Monoclinic Cs2Ga2Bi2O from first principles

This crystal was derived from Cs2Ga2As2O (C2/m) by replacing As by Bi.

Method
HSE06: hybrid DFT (our DFT code), gave the structure
r2SCAN: meta-GGA DFT (our DFT code), relaxed for itself
SevenNet-l3i5: machine-learned potential, relaxed for itself

Computing times, on virtual CPUs of a shared AMD EPYC server
Method | k-points | One run
HSE06 (our DFT code) | 7×7×4 | 61 s on 6 CPUs
r2SCAN (our DFT code) | 7×7×4 | 1.7 min on 1 CPU
r2SCAN+rVV10 (our DFT code) | 7×7×4 | 56 s on 1 CPU
SCAN+rVV10 (VASP) | 7×7×4 | not given
revPBE0 (our DFT code) | 4×4×2 | 1.7 min on 1 CPU
SevenNet-l3i5 | n/a | under 1 s on 1 CPU
One run is the wall time to compute the 7-atom cell from scratch, at fixed geometry with those k-points, plus any analysis of its bands, orbitals and charges, which differs between methods. Semilocal runs correct the energies, forces and stresses of revPBE0 (our DFT code) for a coarse k-mesh, and a single run's time leaves them out.

Spin-orbit coupling is left out of the properties listed below, though the crystal holds Bi.

Properties
Method | Band gap (eV) | Formation energy (eV/atom) | Volume per atom (Å³) | Bulk modulus (GPa)
HSE06 | 0.61 | −0.711 | 32.74 | n/a
r2SCAN | 0.36 | −0.788 | 32.49 | n/a
SevenNet-l3i5 | n/a | −0.686 | 36.12 | 12

In HSE06 the gap is indirect. revPBE0 typically makes a semiconductor's gap 0.6 eV too wide. The hybrid revPBE0 in our DFT code disagrees on the band gap, giving 1.28 eV. Local-orbital PBEsol in the program SIESTA disagrees on the band gap, giving 0.06 eV.

Stability
At 0 K, PBEsol in our DFT code finds no imaginary vibration at the zone centre.

Structure
The crystal is monoclinic (C2/m). Its primitive cell in JSON:
{"lattice_angstrom": [[6.5631, -2.2794, -0.0285], [6.5631, 2.2794, -0.0285], [-4.6175, 0.0, 7.6804]], "species": ["O", "Ga", "Ga", "Bi", "Bi", "Cs", "Cs"], "fractional": [[0.0, 0.0, 0.0], [0.1579, 0.1579, 0.0521], [0.8421, 0.8421, 0.9479], [0.2057, 0.2057, 0.7731], [0.7943, 0.7943, 0.2269], [0.4495, 0.4495, 0.6953], [0.5505, 0.5505, 0.3047]]}